YGa2Cu3O6 (C2/m)

YGa2Cu3O6 was built from YCuO2 (R-3m) by replacing 66.7% of the Y by Ga in an ordered pattern.

How was it computed?
We optimised the atoms and lattice with plane-wave HSE06 in VASP, keeping the symmetry. For comparison we relaxed it with r2SCAN (VASP) and the machine-learned potential MACE-MPA-0.

Computing times, on virtual CPUs of a shared Intel Xeon server
Method | k-points | One run
HSE06 (VASP) | 3×3×3 | 21 min on 16 CPUs
r2SCAN (VASP) | 5×5×5 | 2.8 min on 8 CPUs
SCAN+rVV10 (VASP) | 5×5×5 | 5.8 min on 16 CPUs
MACE-MPA-0 | n/a | under 1 s on 1 CPU
One run is the wall time to compute the 12-atom cell from scratch, at fixed geometry with those k-points, plus any analysis of its bands, orbitals and charges, which differs between methods. Semilocal runs correct the energies, forces and stresses of HSE06 (VASP) for a coarse k-mesh, and a single run's time leaves them out.

The HSE06 k-mesh is coarse, which can put its gap about 0.05 eV off.

Where are the atoms?
The crystal is monoclinic (C2/m). Its primitive cell in POSCAR format:
YGa2Cu3O6
1.0
1.5751 0.9094 5.7405
-4.7251 -2.7281 -0.0014
4.7253 -2.7283 0.0007
O Cu Ga Y
6 3 2 1
Direct
0.179 0.7274 0.7005
0.1793 0.0934 0.3333
0.179 0.3602 0.9661
0.821 0.9731 0.7005
0.8207 0.2399 0.3333
0.821 0.6059 0.9661
0.5 0.8509 0.7018
0.5 0.1667 0.3333
0.5 0.4824 0.9648
0 0 0.0001
0 0.3333 0.6666
0 0.6667 0.3333

What does the calculation predict?
Property | Method and value
Band gap (eV) | HSE06 gives 2.67, r2SCAN gives 1.60
Formation energy (eV/atom) | HSE06 gives −1.781, r2SCAN gives −1.849, MACE-MPA-0 gives −1.760
Volume per atom (Å³) | HSE06 gives 12.33, r2SCAN gives 12.28, MACE-MPA-0 gives 12.79
Bulk modulus (GPa) | MACE-MPA-0 gives 127

In HSE06 the gap is direct in this ordered cell; the valence edge is mainly Cu d; the conduction edge is mainly Cu d, Ga s and O s.

What is known of its stability?
At 0 K, PBEsol in the program VASP finds a vibration that is very soft or unstable. Its HSE06 energy of mixing from YCuO2 and GaCuO2 in the R-3m structure is +54 meV/atom.